Relaxed structures: HfTiSi2

In HfTiSi2, one Ti atom in 8 was replaced by V or Nb. All runs used one cell of 32 atoms, in which the atoms and the lattice relaxed.

V substituting for Ti in HfTiSi2 (R-3m), 1 in 8, relaxed in PBEsol (VASP):
{"group": "R-3m", "cell": {"a": 7.557, "c": 33.016}, "sites": [["Hf", "6c", 0, 0, 0.2486], ["Hf", "18h", 0.0013, 0.5006, 0.2498], ["Si", "6c", 0, 0, 0.1285], ["Si", "6c", 0, 0, 0.3715], ["Si", "18h", 0.0009, 0.5004, 0.372], ["Si", "18h", 0.0061, 0.5031, 0.1296], ["Ti", "3a", 0, 0, 0], ["Ti", "9d", 0, 0.5, 0.5], ["Ti", "9e", 0, 0.5, 0], ["V", "3b", 0, 0, 0.5]]}

Nb substituting for Ti in HfTiSi2 (R-3m), 1 in 8, relaxed in PBEsol (VASP):
{"group": "R-3m", "cell": {"a": 7.502, "c": 33.956}, "sites": [["Hf", "6c", 0, 0, 0.2495], ["Hf", "18h", 0.0002, 0.5001, 0.7501], ["Nb", "3a", 0, 0, 0], ["Si", "6c", 0, 0, 0.1283], ["Si", "6c", 0, 0, 0.3718], ["Si", "18h", 0.0005, 0.5003, 0.1283], ["Si", "18h", 0.003, 0.5015, 0.3724], ["Ti", "3b", 0, 0, 0.5], ["Ti", "9d", 0, 0.5, 0.5], ["Ti", "9e", 0, 0.5, 0]]}
